Computed properties of Mn4AsP3 (P-6m2)

Mn4AsP3 was derived from MnSb (P63/mmc) by replacing 25% of the Sb by As in an ordered pattern, then replacing Sb by P.

GPAW relaxed the cell in PBE, with GPAW's PBE PAW data sets, plane waves to 550 eV, Gaussian smearing of 0.1 eV. A copy was also relaxed with the machine-learned potential MACE-MPA-0.

Computing times, on virtual CPUs of a shared server
Method | k-points | One run
PBE (GPAW) | 10×10×3 | 3.1 min on 2 CPUs
MACE-MPA-0 | n/a | under 1 s on 1 CPU
One run is the wall time to compute the 8-atom cell from scratch, at fixed geometry with those k-points, plus any analysis of its bands, orbitals and charges, which differs between methods.

A machine-learned potential finds that this structure, once disturbed, distorts and gains at least 125 meV per atom. The density of states is a broadened average over interpolated bands, and can be 20% or more from the value at the Fermi level itself. The formation energy's elemental references include antiferromagnetic fcc Mn and orthorhombic P. The spins were started parallel, and another order may lie lower.

Property | Method and value
Formation energy (eV/atom) | PBE gives −0.401, MACE-MPA-0 gives −0.456
Spin moment per atom (μB) | PBE gives 1.07
Volume per atom (Å³) | PBE gives 13.70, MACE-MPA-0 gives 12.56
Bulk modulus (GPa) | MACE-MPA-0 gives 71
Density of states at E_F (states/eV per atom) | PBE gives 0.66

It has no band gap in PBE, and the states at the Fermi level are mainly Mn d.

At 0 K, MACE-MPA-0 finds it unstable, with imaginary vibration in a supercell of 32 atoms (down to 121i cm⁻¹).

The crystal is hexagonal (P-6m2). Its primitive cell in fractional coordinates:
a, b, c = 3.402, 3.402, 10.936 Å; α, β, γ = 90°, 90°, 120°
Mn 0 0 0.9938
Mn 0 0 0.5146
Mn 0 0 0.2354
Mn 0 0 0.7562
As 0.6667 0.3333 0.375
P 0.6667 0.3333 0.875
P 0.3333 0.6667 0.1176
P 0.3333 0.6667 0.6324